Relaxed structures: Nb4As3P

In Nb4As3P, one Nb atom in 16 (site 1 of 3) was replaced by Mo or W. All runs used one cell of 32 atoms, in which the atoms and the lattice relaxed.

Mo substituting for Nb (site 1 of 3) in Nb4As3P (C2), 1 in 16, relaxed in r2SCAN (VASP):
32
Lattice="-1.7079 5.1448 5.82 1.7079 -5.1448 5.82 6.8334 6.8603 0" pbc="T T T"
Nb 1.708 1.715 0.019
Mo 5.125 5.145 0.026
P 3.436 3.453 0.94
P 6.815 6.838 0.94
Nb 1.663 -0.01 2.874
Nb 1.754 3.441 2.874
Nb 5.087 3.428 2.884
Nb 5.163 6.863 2.884
As 0.01 1.732 3.864
As 3.407 1.698 3.864
As 6.83 5.128 3.883
As 3.42 5.162 3.883
Nb 3.425 3.422 5.847
Nb 6.825 6.869 5.847
Nb 3.407 0.001 5.852
Nb 0.009 3.429 5.852
Nb 6.832 3.42 5.862
Nb 3.418 6.871 5.862
As 1.708 -1.715 6.789
P 1.708 1.715 6.776
As 5.142 1.69 6.785
As 1.709 5.145 6.789
P 5.125 5.145 6.771
As 5.108 8.601 6.785
Nb 0.029 1.717 8.706
Nb 3.387 1.713 8.706
Nb 3.462 5.145 8.706
Nb 6.788 5.146 8.706
As 1.711 -0.014 9.686
As 1.706 3.444 9.686
As 5.124 3.429 9.7
As 5.126 6.861 9.7

Mo substituting for Nb (site 1 of 3) in Nb4As3P (C2), 1 in 16, relaxed in PBEsol (VASP):
32
Lattice="-1.6997 5.1136 5.7435 1.6997 -5.1136 5.7435 6.8013 6.8191 0" pbc="T T T"
Nb 1.7 1.705 0.023
Mo 5.101 5.114 0.027
P 3.418 3.431 0.923
P 6.784 6.797 0.923
Nb 1.653 -0.011 2.84
Nb 1.748 3.42 2.84
Nb 5.061 3.409 2.85
Nb 5.141 6.82 2.85
As 0.01 1.723 3.808
As 3.39 1.686 3.808
As 3.404 5.133 3.828
As 6.798 5.095 3.828
Nb 3.392 0.002 5.776
Nb 0.009 3.408 5.776
Nb 3.409 3.401 5.773
Nb 6.8 3.401 5.789
Nb 3.402 6.827 5.789
Nb 6.793 6.827 5.773
As 1.699 -1.704 6.698
P 1.7 1.705 6.681
As 5.116 1.68 6.694
As 1.702 5.113 6.698
P 5.101 5.114 6.679
As 5.086 8.548 6.694
Nb 0.031 1.706 8.596
Nb 3.37 1.704 8.596
Nb 3.446 5.113 8.599
Nb 6.756 5.115 8.599
As 1.703 -0.015 9.554
As 1.697 3.425 9.554
As 5.101 3.405 9.569
As 5.101 6.824 9.569

W substituting for Nb (site 1 of 3) in Nb4As3P (C2), 1 in 16, relaxed in r2SCAN (VASP):
32
Lattice="-1.7079 5.1457 5.8186 1.7079 -5.1457 5.8186 6.8294 6.8601 0" pbc="T T T"
Nb 1.707 1.715 0.019
W 5.122 5.145 0.027
P 3.439 3.457 0.938
P 6.805 6.834 0.938
Nb 1.661 -0.011 2.871
Nb 1.754 3.441 2.871
Nb 5.083 3.431 2.884
Nb 5.161 6.859 2.884
As 0.01 1.731 3.861
As 3.405 1.7 3.861
As 6.828 5.128 3.882
As 3.416 5.162 3.882
Nb 3.41 0.001 5.848
Nb 0.005 3.429 5.848
Nb 3.422 3.422 5.845
Nb 6.822 6.868 5.845
Nb 6.829 3.422 5.861
Nb 3.415 6.868 5.861
As 1.707 -1.714 6.787
P 1.707 1.715 6.772
As 5.14 1.692 6.785
As 1.707 5.144 6.787
P 5.122 5.145 6.773
As 5.104 8.598 6.785
Nb 0.03 1.716 8.704
Nb 3.385 1.714 8.704
Nb 3.457 5.144 8.708
Nb 6.787 5.146 8.708
As 1.712 -0.013 9.683
As 1.702 3.443 9.683
As 5.123 3.429 9.7
As 5.121 6.861 9.7

W substituting for Nb (site 1 of 3) in Nb4As3P (C2), 1 in 16, relaxed in PBEsol (VASP):
32
Lattice="-1.6999 5.1148 5.7432 1.6999 -5.1148 5.7432 6.7985 6.8194 0" pbc="T T T"
Nb 1.7 1.705 0.023
W 5.099 5.115 0.028
P 3.419 3.433 0.922
P 6.779 6.797 0.922
Nb 1.652 -0.01 2.839
Nb 1.747 3.42 2.839
Nb 5.058 3.412 2.85
Nb 5.139 6.817 2.85
As 0.01 1.722 3.807
As 3.389 1.688 3.807
As 3.4 5.133 3.828
As 6.797 5.096 3.828
Nb 3.395 0.001 5.773
Nb 0.004 3.408 5.773
Nb 3.406 3.402 5.772
Nb 6.797 3.404 5.788
Nb 3.4 6.825 5.788
Nb 6.792 6.827 5.772
As 1.699 -1.703 6.697
P 1.7 1.705 6.679
As 5.113 1.685 6.695
As 1.701 5.113 6.697
P 5.099 5.115 6.681
As 5.085 8.544 6.695
Nb 0.032 1.706 8.595
Nb 3.368 1.704 8.595
Nb 3.442 5.113 8.602
Nb 6.756 5.116 8.602
As 1.705 -0.014 9.554
As 1.694 3.424 9.554
As 5.1 3.403 9.568
As 5.097 6.826 9.568
